Crystal record: SnGe3SeTe3 (Pm)

The starting structure is that of GeTe (Pnma), with 1/4 of the Te replaced by Se and 1/4 of the Ge replaced by Sn in one ordered arrangement.

Method
We optimised the atoms and lattice with plane-wave r2SCAN+rVV10 in our DFT code, keeping the symmetry. We then ran the hybrid HSE06 (our DFT code) on the result. For comparison we relaxed it with rVV10 (our DFT code).

Computing times, on virtual CPUs of a shared AMD EPYC server
Method | k-points | One run
r2SCAN+rVV10 (our DFT code) | 6×6×2 | 57 s on 1 CPU
rVV10 (our DFT code) | 6×6×2 | 42 s on 1 CPU
r2SCAN+rVV10+SOC (our DFT code) | 6×6×2 | 82 s on 2 CPUs
HSE06 (our DFT code) | 3×4×1 | 48 s on 1 CPU
HISS (our DFT code) | 3×4×1 | 60 s on 1 CPU
One run is the wall time to compute the 8-atom cell from scratch, at fixed geometry with those k-points, plus any analysis of its bands, orbitals and charges, which differs between methods.

Spin-orbit coupling is left out of the properties listed below, though the crystal holds Te.

Structure
The crystal is monoclinic (Pm). Its primitive cell in fractional coordinates:
a, b, c = 4.734, 4.111, 11.627 Å; α, β, γ = 90°, 89.77°, 90°
Ge 0.3599 0.5 0.6196
Ge 0.5992 0 0.3865
Ge 0.9128 0 0.8599
Se 0.0197 0 0.6477
Sn 0.0836 0.5 0.1141
Te 0.5228 0.5 0.8501
Te 0.9885 0.5 0.3681
Te 0.5136 0 0.1539

Properties
Property | r2SCAN+rVV10 | HSE06 | rVV10
Band gap (eV) | 0.41 | 0.70 | 0.37
Formation energy (eV/atom) | −0.100 | n/a | −0.152
Volume per atom (Å³) | 28.28 | n/a | 29.88
Bulk modulus (GPa) | n/a | n/a | 24
Harmonic-mean electron mass (m_e) | 0.206 | n/a | 0.217

In r2SCAN+rVV10 the gap is indirect; the valence edge is mainly Te p; the conduction edge is mainly Ge p and Sn p. LDA in the program VASP disagrees on the band gap, giving 0.00 eV. Local-orbital LDA in the program SIESTA disagrees on the band gap, giving 0.04 eV. SCAN+rVV10 in the program VASP has no result, as its relaxation didn't settle in 14 steps.

Stability
The polar vibrations of monochalcogenides of Ge, Sn or Pb are sensitive to the pseudopotential, the basis and, with a narrow gap or none, the k-mesh. Under one functional, two programs can differ on them by tens of cm⁻¹, and even on whether the cell is stable, so a difference between methods needn't come from the functional. At 0 K, r2SCAN+rVV10 finds no imaginary vibration at the zone centre.